Computed properties of HfZrB (P2/m)

This crystal was derived from Zr2B (R-3m) by making a 1 + 1 superlattice of Zr and Hf (11-20) planes.

VASP relaxed the cell in r2SCAN, with PBE PAW potentials (B, Zr_sv, Hf_pv), a 520 eV cutoff, Gaussian smearing of 0.1 eV. That geometry also served for TM (VASP). A copy was also relaxed with PBEsol (VASP) and the machine-learned potential MACE-MPA-0.

Computing times, on virtual CPUs of a shared Intel Xeon server
Method | k-points | One run
r2SCAN (VASP) | 10×6×3 | 2.9 min on 6 CPUs
PBEsol (VASP) | 10×6×3 | 4.4 min on 2 CPUs
TM (VASP) | 10×6×3 | 26 min on 4 CPUs
MACE-MPA-0 | n/a | under 1 s on 1 CPU
One run is the wall time to compute the 12-atom cell from scratch, at fixed geometry with those k-points, plus any analysis of its bands, orbitals and charges, which differs between methods.

TM is Tao and Mo's meta-GGA, which comes from an expansion of the density matrix. The density of states is a broadened average over interpolated bands, and can be 20% or more from the value at the Fermi level itself.

The crystal is monoclinic, P2/m (No. 10), with a = 5.517 Å, b = 3.180 Å, c = 11.470 Å, β = 99.0°. Its sites are B 2m (0.333, 0, 0.0006), 2n (0.834, 1/2, 0.0006); Hf 2m (0.048, 0, 0.1493), 2m (0.200, 0, 0.6093); Zr 2n (0.551, 1/2, 0.1529), 2n (0.295, 1/2, 0.3882).

At 0 K, MACE-MPA-0 finds no imaginary vibration in a supercell of 24 atoms.

Property | r2SCAN | PBEsol | MACE-MPA-0 | TM
Formation energy (eV/atom) | −0.513 | −0.520 | −0.486 | n/a
Volume per atom (Å³) | 16.57 | 16.13 | 16.61 | n/a
Bulk modulus (GPa) | n/a | n/a | 133 | n/a
Density of states within 0.4 eV of E_F (states/eV per atom) | 0.56 | 0.62 | n/a | 0.61

It has no band gap in r2SCAN, and the states at the Fermi level are mainly Zr d and Hf d.